TlMn7O12 (Im-3)

The starting structure is that of BiMn7O12 (Cm), with Bi replaced by Tl.

Method
VASP relaxed the atoms and the lattice in PBE+U, with PBE PAW potentials (O, Mn_pv, Tl_d), a 520 eV cutoff, Gaussian smearing of 0.05 eV, U = 3.9 eV on Mn d and 4×4×4 k-points along the computed cell's own vectors. r2SCAN was run once at that geometry, with no U, from the same starting spins. The spins are collinear and spin–orbit coupling is left out, so no moment has an orbital part. An atom's moment is the part within a sphere round it, so the atoms' moments needn't add up to the cell's. In a test, such moments on V to Ni lay typically 0.2 to 0.4 μB from measured ordered moments. In a test, a search of spin orders like the one below ended with antiparallel spins for three in four known antiferromagnets, and with parallel ones for seven in eight ferromagnets.

Computing times, on virtual CPUs of a shared Intel Xeon server
Method | k-points | Work | Runs | Total CPU time
PBE+U (VASP) | 4×4×4 | 1 cell of 20 atoms, relaxed | 13 | 7.5 h
r2SCAN (VASP) | 4×4×4 | 1 cell of 20 atoms, fixed geometry | 1 | 42 min
A total includes any relaxation, mostly from another method's geometry, and further runs for band edges, spin states, other properties or references, whose cells and meshes can differ.

In a metal, r2SCAN tends to overstate moments. The PBE+U formation energy is against the pure elements, each relaxed by the same method but with no U on Mn. It includes the fitted corrections of Wang et al. (2021) that the Materials Project uses: −0.687 eV for each O and −1.668 eV for each Mn. In a test on known compounds, such values lay typically 0.05 eV per atom from measured enthalpies, and over 0.18 in one case of ten. It doesn't show whether the crystal is stable against other compounds.

Results
Net spin moment of the 20-atom cell: PBE+U gives 26.60 μB, r2SCAN gives 26.00 μB
Formation energy: PBE+U gives −1.835 eV/atom
Volume: PBE+U gives 10.75 Å³ per atom

In PBE+U the state given has parallel spins, and no gap or one of under 0.1 eV. Its spins started with sizes of 5 μB on Mn. The crystal was first relaxed from a start with parallel spins, and two other patterns of signs were then tried at that geometry. The first state is the one given. The nearest other had antiparallel spins that don't cancel, with a net moment of 3.88 μB for this cell, and lay 102 meV per atom of Mn above it. An order that wasn't tried may lie lower. The relaxation kept the symmetry of the atoms and their starting spins. Any distortions of under 0.02 Å were then averaged out. The crystal started in the space group Cm and ended in Im-3. r2SCAN reached another spin state than PBE+U did.

Structure
The crystal is cubic, Im-3 (No. 204), with a = 7.548 Å. These and the sites are of the conventional cell, and the computed one has 20 atoms.

Element | Site | Position | Spin moment in PBE+U (μB) | Spin moment in r2SCAN (μB)
O | 24g | 0, 0.1800, 0.3134 | −0.12 | −0.05
Mn | 6b | 0, 0, 1/2 | 4.00 | 3.85
Mn | 8c | 1/4, 1/4, 1/4 | 3.90 | 3.65
Tl | 2a | 0, 0, 0 | −0.18 | −0.32